Relaxed structures: Mg2SnSiO6

In Mg2SnSiO6, every Si atom was replaced by Ti or Ge. Each began in the structure of Mg2SnSiO6, and the atoms and the lattice relaxed within its symmetry.

Mg2TiSnO6 (R3), relaxed in PBE (VASP):
{"group": "R3", "cell": {"a": 5.218, "c": 14.137}, "sites": [["Mg", "3a", 0, 0, 0.3538], ["Mg", "3a", 0, 0, 0.6432], ["O", "9b", 0.0021, 0.2952, 0.2481], ["O", "9b", 0.0112, 0.6406, 0.4193], ["Sn", "3a", 0, 0, 0.8561], ["Ti", "3a", 0, 0, 0.1449]]}

Mg2TiSnO6 (R3), held on the lattice of Mg2SnSiO6, relaxed in PBE (VASP):
{"group": "R3", "cell": {"a": 5.086, "c": 13.78}, "sites": [["Mg", "3a", 0, 0, 0.3543], ["Mg", "3a", 0, 0, 0.6454], ["O", "9b", 0.0078, 0.2982, 0.2485], ["O", "9b", 0.0136, 0.6451, 0.4177], ["Sn", "3a", 0, 0, 0.8575], ["Ti", "3a", 0, 0, 0.1444]]}
